Relaxed structures: SrZnPF

In SrZnPF, one P atom in 8 was replaced by S or Ge. All runs used one cell of 32 atoms, in which the atoms and the lattice relaxed.

S substituting for P in SrZnPF (P4/nmm), 1 in 8, relaxed in PBEsol (VASP):
{"group": "I4mm", "cell": {"a": 8.066, "c": 17.482}, "sites": [["F", "8d", 0, 0.2477, 0.4993], ["F", "8d", 0, 0.2495, 0.0003], ["P", "2a", 0, 0, 0.8331], ["P", "4b", 0, 0.5, 0.3332], ["P", "8c", 0.2493, 0.2493, 0.1702], ["S", "2a", 0, 0, 0.328], ["Sr", "2a", 0, 0, 0.0815], ["Sr", "2a", 0, 0, 0.5823], ["Sr", "4b", 0, 0.5, 0.0791], ["Sr", "8c", 0.2489, 0.2489, 0.9193], ["Zn", "8d", 0, 0.2475, 0.7516], ["Zn", "8d", 0, 0.2631, 0.2469]]}

Ge substituting for P in SrZnPF (P4/nmm), 1 in 8, spin-polarized, relaxed in PBEsol (VASP):
{"group": "I4mm", "cell": {"a": 7.962, "c": 18.039}, "sites": [["F", "8d", 0, 0.2489, 0.0015], ["F", "8d", 0, 0.2534, 0.4998], ["Ge", "2a", 0, 0, 0.3367], ["P", "2a", 0, 0, 0.8307], ["P", "4b", 0, 0.5, 0.3293], ["P", "8c", 0.2478, 0.2478, 0.6677], ["Sr", "2a", 0, 0, 0.082], ["Sr", "2a", 0, 0, 0.5767], ["Sr", "4b", 0, 0.5, 0.0808], ["Sr", "8c", 0.2478, 0.2478, 0.9212], ["Zn", "8d", 0, 0.2473, 0.2484], ["Zn", "8d", 0, 0.2503, 0.7497]]}
